Relaxed structures: W5P4

In W5P4, every P atom was replaced by As or Sb. Each began in the structure of W5P4, and the atoms and the lattice relaxed within its symmetry.

W5P4 (I4/m), relaxed in r2SCAN (VASP):
{"group": "I4/m", "cell": {"a": 9.372, "c": 3.214}, "sites": [["P", "8h", 0.0566, 0.2824, 0], ["W", "2a", 0, 0, 0], ["W", "8h", 0.1204, 0.7927, 0.5]]}

W5P4 (I4/m), relaxed in PBEsol (VASP):
{"group": "I4/m", "cell": {"a": 9.346, "c": 3.184}, "sites": [["P", "8h", 0.0559, 0.2837, 0], ["W", "2a", 0, 0, 0], ["W", "8h", 0.1216, 0.7931, 0.5]]}

W5As4 (I4/m), relaxed in PBEsol (VASP):
{"group": "I4/m", "cell": {"a": 9.594, "c": 3.258}, "sites": [["As", "8h", 0.0549, 0.29, 0], ["W", "2a", 0, 0, 0], ["W", "8h", 0.1222, 0.7985, 0.5]]}

W5Sb4 (I4/m), relaxed in PBEsol (VASP):
{"group": "I4/m", "cell": {"a": 9.592, "c": 4.015}, "sites": [["Sb", "8h", 0.0611, 0.2935, 0], ["W", "2a", 0, 0, 0], ["W", "8h", 0.1035, 0.8323, 0.5]]}

W5As4 (I4/m), held on the lattice of W5P4, relaxed in r2SCAN (VASP):
{"group": "I4/m", "cell": {"a": 9.372, "c": 3.214}, "sites": [["As", "8h", 0.0521, 0.2936, 0], ["W", "2a", 0, 0, 0], ["W", "8h", 0.1238, 0.798, 0.5]]}

W5As4 (I4/m), held on the lattice of W5P4, relaxed in PBEsol (VASP):
{"group": "I4/m", "cell": {"a": 9.346, "c": 3.184}, "sites": [["As", "8h", 0.051, 0.2959, 0], ["W", "2a", 0, 0, 0], ["W", "8h", 0.1253, 0.7988, 0.5]]}
